Orthorhombic Sc4In3Te from first principles

Sc4In3Te was built from Sc4Bi3Te (Cmmm) by replacing Bi by In.

How was it computed?
The geometry is from PBEsol (GPAW, 550 eV cutoff) under symmetry constraints. Values from the machine-learned potential PET-OMat-S and r2SCAN (VASP) follow a separate relaxation.

Computing times, on virtual CPUs of a shared Intel Xeon server
Method | k-points | One run
PBEsol (GPAW) | 5×5×9 | 2.6 min on 6 CPUs
r2SCAN (VASP) | 5×5×9 | not given
TM (VASP) | 5×5×9 | not given
PET-OMat-S | n/a | under 1 s on 1 CPU
One run is the wall time to compute the 8-atom cell from scratch, at fixed geometry with those k-points, plus any analysis of its bands, orbitals and charges, which differs between methods.

The cell's proportions changed by 34% as it relaxed. A machine-learned potential finds that this structure, once disturbed, distorts and gains at least 85 meV per atom. The density of states is a broadened average over interpolated bands, and can be 20% or more from the value at the Fermi level itself.

What does the calculation predict?
Property | Method and value
Formation energy (eV/atom) | PBEsol gives −0.449, PET-OMat-S gives −0.404, r2SCAN gives −0.511
Volume per atom (Å³) | PBEsol gives 24.14, PET-OMat-S gives 25.45, r2SCAN gives 25.29
Density of states at E_F (states/eV per atom) | PBEsol gives 0.71, r2SCAN gives 0.68

It has no band gap in PBEsol, and the states at the Fermi level are mainly Sc d.

What is known of its stability?
At 0 K, PET-OMat-S finds almost no stiffness against one strain.

Where are the atoms?
The crystal is orthorhombic (Cmmm). Its primitive cell in extended XYZ format, in Å:
8
Lattice="4.7172 -5.8105 0 4.7172 5.8105 0 0 0 3.5236" pbc="T T T"
Sc 2.244 0 0
Sc 7.19 0 0
Sc 4.717 -2.978 1.762
Sc 4.717 2.978 1.762
Te 0 0 1.762
In 4.717 0 1.762
In 2.359 2.905 0
In 2.359 -2.905 0